Relaxed structures: CdSnO3

In CdSnO3, one Cd atom in 6 was replaced by Zn or Ga. All runs used one cell of 30 atoms, in which the atoms and the lattice relaxed.

Zn substituting for Cd in CdSnO3 (C2/m), 1 in 6, relaxed in PBEsol (VASP):
30
Lattice="-1.7034 0 7.1777 -5.9091 -4.8688 0.4062 5.9091 -4.8688 -0.4062" pbc="T T T"
O 2.365 -6.492 0.702
O 2.252 -3.256 0.759
Sn 3.837 -4.859 0.941
O -3.657 -4.859 1.165
Sn -2.072 -3.256 1.347
O -0.857 -8.078 1.395
Sn -2.159 -6.492 1.401
O -0.857 -4.905 1.395
O -0.824 -1.623 1.353
Cd 1.035 -8.105 2.419
Cd 1.035 -4.878 2.419
Cd 0.988 -1.623 2.485
O 3.331 -4.887 2.883
O -2.68 -6.492 3.33
O -2.578 -3.227 3.289
O 1.278 -6.492 3.935
O 0.922 -3.274 3.933
O -4.987 -4.841 4.339
Zn -2.547 -1.623 4.397
Cd -2.771 -8.151 4.831
Cd -2.771 -4.832 4.831
O -1.013 -1.623 5.644
O -0.844 -8.053 5.76
Sn 0.507 -6.492 5.785
O -0.844 -4.931 5.76
Sn 0.297 -3.241 5.845
O 1.871 -4.785 6.079
Sn -5.612 -4.874 6.251
O -4.16 -6.492 6.509
O -4.039 -3.329 6.486

Ga substituting for Cd in CdSnO3 (C2/m), 1 in 6, relaxed in PBEsol (VASP):
30
Lattice="-1.7078 0 7.1494 -5.9379 -4.891 0.4013 5.9379 -4.891 -0.4013" pbc="T T T"
O 2.397 -6.521 0.743
O 2.255 -3.334 0.784
Sn 3.885 -4.882 0.931
O -3.683 -4.817 1.185
Sn -2.053 -3.27 1.332
O -0.811 -1.63 1.324
O -0.885 -8.097 1.395
Sn -2.203 -6.521 1.415
O -0.885 -4.945 1.395
Cd 1.055 -8.155 2.345
Cd 1.055 -4.888 2.345
Cd 0.963 -1.63 2.52
O 3.475 -4.953 2.939
O -2.732 -6.521 3.341
O -2.463 -3.198 3.34
O 1.42 -6.521 3.907
O 0.926 -3.327 3.91
O -5.012 -4.825 4.311
Ga -2.571 -1.63 4.326
Cd -2.806 -8.174 4.843
Cd -2.806 -4.869 4.843
O -1.105 -1.63 5.546
O -0.845 -8.052 5.716
O -0.845 -4.991 5.716
Sn 0.532 -6.521 5.768
Sn 0.263 -3.282 5.819
O 1.882 -4.819 6.041
Sn -5.675 -4.869 6.22
O -4.056 -3.332 6.443
O -4.291 -6.521 6.499
